Relaxed structures: GeSi7

Biaxial strain was applied to GeSi7 in the (010) plane. Positive strain is tensile. Indices refer to the conventional cell of the ordered crystal (Cm). On the cubic axes of the simpler crystal in which Si and Ge aren't told apart, (010) is of the type {110}. The atoms and the rest of the lattice relaxed, so that the only stress is the imposed one.

GeSi7 (Cm), -1.6% biaxial strain in the (010) plane, relaxed in r2SCAN (VASP):
{"group": "Cm", "cell": {"a": 12.609, "b": 3.897, "c": 6.584, "beta": 100.04}, "sites": [["Ge", "2a", 0.1871, 0, 0.0611], ["Si", "2a", 0.1239, 0.5, 0.8715], ["Si", "2a", 0.1249, 0, 0.3802], ["Si", "2a", 0.1871, 0.5, 0.5611], ["Si", "2a", 0.3748, 0.5, 0.6262], ["Si", "2a", 0.3782, 0, 0.1271], ["Si", "2a", 0.4366, 0, 0.81], ["Si", "2a", 0.4375, 0.5, 0.3127]]}

GeSi7 (Cm), -1.6% biaxial strain in the (010) plane, relaxed in PBEsol (GPAW):
{"group": "Cm", "cell": {"a": 12.617, "b": 3.905, "c": 6.588, "beta": 100.04}, "sites": [["Ge", "2a", 0.1871, 0, 0.061], ["Si", "2a", 0.1237, 0.5, 0.8711], ["Si", "2a", 0.1249, 0, 0.3809], ["Si", "2a", 0.187, 0.5, 0.5609], ["Si", "2a", 0.3747, 0.5, 0.6264], ["Si", "2a", 0.3786, 0, 0.1274], ["Si", "2a", 0.4365, 0, 0.8096], ["Si", "2a", 0.4375, 0.5, 0.3128]]}

GeSi7 (Cm), -0.8% biaxial strain in the (010) plane, relaxed in r2SCAN (VASP):
{"group": "Cm", "cell": {"a": 12.711, "b": 3.881, "c": 6.637, "beta": 100.04}, "sites": [["Ge", "2a", 0.1873, 0, 0.0618], ["Si", "2a", 0.1237, 0.5, 0.8709], ["Si", "2a", 0.1247, 0, 0.3796], ["Si", "2a", 0.1873, 0.5, 0.5618], ["Si", "2a", 0.3746, 0.5, 0.6256], ["Si", "2a", 0.3779, 0, 0.1265], ["Si", "2a", 0.4369, 0, 0.8106], ["Si", "2a", 0.4377, 0.5, 0.3133]]}

GeSi7 (Cm), -0.8% biaxial strain in the (010) plane, relaxed in PBEsol (GPAW):
{"group": "Cm", "cell": {"a": 12.72, "b": 3.886, "c": 6.641, "beta": 100.04}, "sites": [["Ge", "2a", 0.1873, 0, 0.0618], ["Si", "2a", 0.1235, 0.5, 0.8704], ["Si", "2a", 0.1246, 0, 0.3801], ["Si", "2a", 0.1873, 0.5, 0.5617], ["Si", "2a", 0.3745, 0.5, 0.6256], ["Si", "2a", 0.3783, 0, 0.1266], ["Si", "2a", 0.4367, 0, 0.8103], ["Si", "2a", 0.4377, 0.5, 0.3134]]}

GeSi7 (Cm), +0.8% biaxial strain in the (010) plane, relaxed in r2SCAN (VASP):
{"group": "Cm", "cell": {"a": 12.916, "b": 3.852, "c": 6.744, "beta": 100.04}, "sites": [["Ge", "2a", 0.3123, 0.5, 0.937], ["Si", "2a", 0.0619, 0, 0.6857], ["Si", "2a", 0.0627, 0.5, 0.1883], ["Si", "2a", 0.1224, 0.5, 0.8747], ["Si", "2a", 0.1258, 0, 0.3756], ["Si", "2a", 0.3124, 0, 0.437], ["Si", "2a", 0.3757, 0.5, 0.6215], ["Si", "2a", 0.3767, 0, 0.1302]]}

GeSi7 (Cm), +0.8% biaxial strain in the (010) plane, relaxed in PBEsol (GPAW):
{"group": "Cm", "cell": {"a": 12.925, "b": 3.854, "c": 6.748, "beta": 100.04}, "sites": [["Ge", "2a", 0.3122, 0.5, 0.9369], ["Si", "2a", 0.0619, 0, 0.6855], ["Si", "2a", 0.0628, 0.5, 0.1885], ["Si", "2a", 0.1221, 0.5, 0.8747], ["Si", "2a", 0.1259, 0, 0.3757], ["Si", "2a", 0.3124, 0, 0.437], ["Si", "2a", 0.3758, 0.5, 0.6211], ["Si", "2a", 0.3769, 0, 0.1307]]}

GeSi7 (Cm), +1.6% biaxial strain in the (010) plane, relaxed in r2SCAN (VASP):
{"group": "Cm", "cell": {"a": 13.019, "b": 3.84, "c": 6.798, "beta": 100.04}, "sites": [["Ge", "2a", 0.3121, 0.5, 0.9365], ["Si", "2a", 0.0618, 0, 0.6853], ["Si", "2a", 0.0625, 0.5, 0.188], ["Si", "2a", 0.1225, 0.5, 0.8752], ["Si", "2a", 0.126, 0, 0.3761], ["Si", "2a", 0.3123, 0, 0.4365], ["Si", "2a", 0.3759, 0.5, 0.6219], ["Si", "2a", 0.3768, 0, 0.1306]]}

GeSi7 (Cm), +1.6% biaxial strain in the (010) plane, relaxed in PBEsol (GPAW):
{"group": "Cm", "cell": {"a": 13.028, "b": 3.839, "c": 6.802, "beta": 100.04}, "sites": [["Ge", "2a", 0.3121, 0.5, 0.9363], ["Si", "2a", 0.0617, 0, 0.685], ["Si", "2a", 0.0626, 0.5, 0.188], ["Si", "2a", 0.1223, 0.5, 0.8752], ["Si", "2a", 0.1261, 0, 0.3762], ["Si", "2a", 0.3123, 0, 0.4364], ["Si", "2a", 0.376, 0.5, 0.6216], ["Si", "2a", 0.377, 0, 0.1312]]}

GeSi7 (Cm), +1.6% biaxial strain in the (010) plane, other dimensions held, relaxed in r2SCAN (VASP):
{"group": "Cm", "cell": {"a": 13.019, "b": 3.866, "c": 6.798, "beta": 100.04}, "sites": [["Ge", "2a", 0.3122, 0.5, 0.9368], ["Si", "2a", 0.0619, 0, 0.6856], ["Si", "2a", 0.0626, 0.5, 0.1883], ["Si", "2a", 0.1224, 0.5, 0.8749], ["Si", "2a", 0.1259, 0, 0.3758], ["Si", "2a", 0.3124, 0, 0.4368], ["Si", "2a", 0.3758, 0.5, 0.6216], ["Si", "2a", 0.3767, 0, 0.1303]]}

GeSi7 (Cm), +1.6% biaxial strain in the (010) plane, other dimensions held, relaxed in PBEsol (GPAW):
{"group": "Cm", "cell": {"a": 13.028, "b": 3.869, "c": 6.802, "beta": 100.04}, "sites": [["Ge", "2a", 0.3122, 0.5, 0.9368], ["Si", "2a", 0.0618, 0, 0.6853], ["Si", "2a", 0.0627, 0.5, 0.1884], ["Si", "2a", 0.1222, 0.5, 0.8748], ["Si", "2a", 0.126, 0, 0.3758], ["Si", "2a", 0.3124, 0, 0.4368], ["Si", "2a", 0.3759, 0.5, 0.6213], ["Si", "2a", 0.3769, 0, 0.1309]]}
